Computed properties of CsRbAgBiCl6 (F-43m)

CsRbAgBiCl6 was modelled from Cs2AgSbCl6 (Fm-3m) by replacing 50% of the Cs by Rb in an ordered pattern, then replacing Sb by Bi.

Method
r2SCAN: meta-GGA DFT (VASP), gave the structure
HSE06: hybrid DFT (VASP), at the r2SCAN geometry
PBEsol: plane-wave DFT (VASP), relaxed for itself

Computing times, on virtual CPUs of a shared Intel Xeon server
Method | k-points | One run
r2SCAN (VASP) | 5×5×5 | 4.8 min on 1 CPU
PBEsol (VASP) | 5×5×5 | 2.1 min on 1 CPU
TPSS (VASP) | 5×5×5 | 4.3 min on 1 CPU
HSE06 (VASP) | 3×3×3 | 3.6 min on 8 CPUs
One run is the wall time to compute the 10-atom cell from scratch, at fixed geometry with those k-points, plus any analysis of its bands, orbitals and charges, which differs between methods.

A machine-learned potential finds that this structure, once disturbed, distorts and gains at least 6 meV per atom. Spin-orbit coupling is left out of the properties listed below, though the crystal holds Bi.

Properties
Band gap (eV): r2SCAN gives 2.16, HSE06 gives 2.78, PBEsol gives 1.58
Formation energy (eV/atom): r2SCAN gives −1.545, PBEsol gives −1.360
Volume per atom (Å³): r2SCAN gives 31.22, PBEsol gives 30.17
Harmonic-mean electron mass (m_e): r2SCAN gives 0.382, PBEsol gives 0.366
Harmonic-mean hole mass (m_e): r2SCAN gives 0.43, PBEsol gives 0.39

In r2SCAN the gap is indirect; the valence edge is mainly Cl p and Ag d; the conduction edge is mainly Bi p and Ag s.

Stability
At 0 K, the machine-learned potential MACE-MPA-0 finds it unstable, with imaginary vibration at the zone centre (down to 32i cm⁻¹).

Structure
The crystal is cubic (F-43m). Its primitive cell in fractional coordinates:
a, b, c = 7.615, 7.615, 7.615 Å; α, β, γ = 60°, 60°, 60°
Cl 0.749 0.251 0.251
Cl 0.749 0.251 0.749
Cl 0.251 0.749 0.749
Cl 0.251 0.251 0.749
Cl 0.749 0.749 0.251
Cl 0.251 0.749 0.251
Ag 0.5 0.5 0.5
Bi 0 0 0
Rb 0.25 0.25 0.25
Cs 0.75 0.75 0.75